Trigonal Au4AgPdSn2 from first principles

This crystal was built from Ni4AgCuSn2 (R3m; itself made from Ni3Sn by substitution) by replacing Cu by Pd, then replacing Ni by Au.

The geometry is from PBEsol (VASP, 450 eV cutoff) under symmetry constraints. Values from the machine-learned potential PET-OMat-S follow a separate relaxation.

Computing times, on virtual CPUs of a shared Intel Xeon server
Method | k-points | One run
PBEsol (VASP) | 9×9×9 | 1.8 min on 2 CPUs
LAK (VASP) | 9×9×9 | 3.3 min on 6 CPUs
PET-OMat-S | n/a | under 1 s on 1 CPU
One run is the wall time to compute the 8-atom cell from scratch, at fixed geometry with those k-points, plus any analysis of its bands, orbitals and charges, which differs between methods.

A machine-learned potential finds that this structure, once disturbed, distorts and gains at least 35 meV per atom. The density of states is a broadened average over interpolated bands, and can be 20% or more from the value at the Fermi level itself.

The crystal is trigonal (R3m). Its primitive cell in extended XYZ format, in Å:
8
Lattice="2.3315 4.0382 0 -2.3315 4.0382 0 0 -2.6922 7.6676" pbc="T T T"
Au 0 5.384 1.892
Au 0 0 2.945
Au 0 0 5.776
Au 0 2.692 6.647
Pd 0 2.692 0.896
Ag 0 5.384 4.86
Sn 0 0 0.125
Sn 0 2.692 3.697

At 0 K, PET-OMat-S finds almost no stiffness against one strain.

Formation energy (eV/atom): PBEsol gives −0.128, PET-OMat-S gives −0.125
Volume per atom (Å³): PBEsol gives 18.05, PET-OMat-S gives 19.11
Density of states at E_F (states/eV per atom): PBEsol gives 0.30

It has no band gap in PBEsol.